Computed properties of TiAlTa2O8 (P2)

TiAlTa2O8 was derived from LuTaO4 (P2/c) by replacing 50% of the Lu by Al in an ordered pattern, then replacing Lu by Ti.

Method
Structure relaxed by PBEsol in the program VASP. Also run on that structure: r2SCAN (VASP). Relaxed separately: the machine-learned potential MACE-MPA-0.

Computing times, on virtual CPUs of a shared AMD EPYC server
Method | k-points | One run
PBEsol (VASP) | 6×5×6 | 4.3 min on 4 CPUs
r2SCAN (VASP) | 6×5×6 | 6.1 min on 6 CPUs
HSE06 (VASP) | 4×3×3 | 26 min on 16 CPUs
MACE-MPA-0 | n/a | under 1 s on 1 CPU
One run is the wall time to compute the 12-atom cell from scratch, at fixed geometry with those k-points, plus any analysis of its bands, orbitals and charges, which differs between methods.

PBEsol often misses the gap of magnetic compounds like this one. Optical values are for the mean permittivity over polarisations, from direct transitions, broadened by 0.1 eV or more, and lack excitons, local fields and phonons. They have a k-mesh of their own (8×8×8), which can leave them a few per cent off. In tests on transparent crystals, the index at 589 nm was typically 11% too high in PBEsol and 6% too high in r2SCAN. Where d or f shells are partly filled, semilocal DFT can put their empty levels several eV too low, or make an insulator a metal, and the spectrum is then far off. In tests on known crystals, the index and extinction at 193 nm were typically 0.1 off, and at times 0.6. The spins were started parallel, and another order may lie lower.

Structure
The crystal is monoclinic (P2). Its primitive cell in fractional coordinates:
a, b, c = 4.58, 5.537, 4.967 Å; α, β, γ = 90°, 88.64°, 90°
O 0.2215 0.1199 0.0659
O 0.7696 0.8927 0.9135
O 0.7785 0.1199 0.4341
O 0.2304 0.8927 0.5865
O 0.2649 0.3804 0.585
O 0.7239 0.6113 0.4102
O 0.7351 0.3804 0.915
O 0.2761 0.6113 0.0898
Al 0 0.1574 0.75
Ti 0 0.8447 0.25
Ta 0.5 0.674 0.75
Ta 0.5 0.3151 0.25

Properties
Property | PBEsol | MACE-MPA-0 | r2SCAN
Formation energy (eV/atom) | −2.978 | −3.073 | n/a
Spin moment per atom (μB) | 0.08 | n/a | 0.08
Volume per atom (Å³) | 10.49 | 10.77 | n/a
Reflectance at 589 nm (%) | 12.9 | n/a | 12.1
Refractive index at 589 nm | 2.09 | n/a | 1.99
Extinction coefficient at 193 nm | 1.32 | n/a | 1.46
Bulk modulus (GPa) | n/a | 190 | n/a

It has no band gap in PBEsol, and the states at the Fermi level are mainly Ti d and Ta d.

Stability
At 0 K, MACE-MPA-0 finds no imaginary vibration in a supercell of 48 atoms.